Relaxed structures: Zr7Te

One point defect at a time was put into Zr7Te: Te-on-Zr antisite (next to 12 Zr); Te vacancy; H interstitial. The perfect cell has 32 atoms. Its lattice was held, and the atoms relaxed.

A neutral Te-on-Zr antisite (next to 12 Zr) in Zr7Te (Fm-3m), 32-atom cell, relaxed in r2SCAN:
{"group": "Pm-3m", "cell": {"a": 8.973}, "sites": [["Te", "1a", 0, 0, 0], ["Te", "1b", 0.5, 0.5, 0.5], ["Te", "3d", 0, 0, 0.5], ["Zr", "3c", 0, 0.5, 0.5], ["Zr", "12i", 0, 0.2556, 0.2556], ["Zr", "12j", 0.2514, 0.2514, 0.5]]}

A neutral Te-on-Zr antisite (next to 12 Zr) in Zr7Te (Fm-3m), 32-atom cell, relaxed in PBEsol:
{"group": "Pm-3m", "cell": {"a": 8.852}, "sites": [["Te", "1a", 0, 0, 0], ["Te", "1b", 0.5, 0.5, 0.5], ["Te", "3d", 0, 0, 0.5], ["Zr", "3c", 0, 0.5, 0.5], ["Zr", "12i", 0, 0.2535, 0.2535], ["Zr", "12j", 0.2514, 0.2514, 0.5]]}

A neutral Te vacancy in Zr7Te (Fm-3m), 32-atom cell, relaxed in r2SCAN:
{"group": "Pm-3m", "cell": {"a": 8.973}, "sites": [["Te", "3d", 0, 0, 0.5], ["Zr", "1a", 0, 0, 0], ["Zr", "3c", 0, 0.5, 0.5], ["Zr", "12i", 0, 0.2507, 0.2507], ["Zr", "12j", 0.2481, 0.2481, 0.5]]}

A neutral Te vacancy in Zr7Te (Fm-3m), 32-atom cell, relaxed in PBEsol:
{"group": "Pm-3m", "cell": {"a": 8.852}, "sites": [["Te", "3d", 0, 0, 0.5], ["Zr", "1a", 0, 0, 0], ["Zr", "3c", 0, 0.5, 0.5], ["Zr", "12i", 0, 0.2508, 0.2508], ["Zr", "12j", 0.249, 0.249, 0.5]]}

A neutral H interstitial in Zr7Te (Fm-3m), 32-atom cell, relaxed in r2SCAN:
{"group": "P4mm", "cell": {"a": 8.973, "c": 8.973}, "sites": [["H", "1b", 0.5, 0.5, 0.782], ["Te", "1a", 0, 0, 0.4998], ["Te", "1b", 0.5, 0.5, 0.4861], ["Te", "2c", 0, 0.5, 0.9997], ["Zr", "1a", 0, 0, 0.0009], ["Zr", "1b", 0.5, 0.5, 0.0042], ["Zr", "2c", 0, 0.5, 0.5004], ["Zr", "4d", 0.2467, 0.2467, 0.9993], ["Zr", "4d", 0.2522, 0.2522, 0.4986], ["Zr", "4e", 0, 0.2505, 0.2517], ["Zr", "4e", 0, 0.2506, 0.7467], ["Zr", "4f", 0.2473, 0.5, 0.7528], ["Zr", "4f", 0.2488, 0.5, 0.2451]]}

A neutral H interstitial in Zr7Te (Fm-3m), 32-atom cell, relaxed in PBEsol:
{"group": "P4mm", "cell": {"a": 8.852, "c": 8.852}, "sites": [["H", "1b", 0.5, 0.5, 0.78], ["Te", "1a", 0, 0, 0.4996], ["Te", "1b", 0.5, 0.5, 0.487], ["Te", "2c", 0, 0.5, 0.9997], ["Zr", "1a", 0, 0, 0], ["Zr", "1b", 0.5, 0.5, 0.0054], ["Zr", "2c", 0, 0.5, 0.4999], ["Zr", "4d", 0.2472, 0.2472, 0.9994], ["Zr", "4d", 0.252, 0.252, 0.4987], ["Zr", "4e", 0, 0.2499, 0.2511], ["Zr", "4e", 0, 0.2501, 0.747], ["Zr", "4f", 0.2471, 0.5, 0.7526], ["Zr", "4f", 0.2482, 0.5, 0.2459]]}
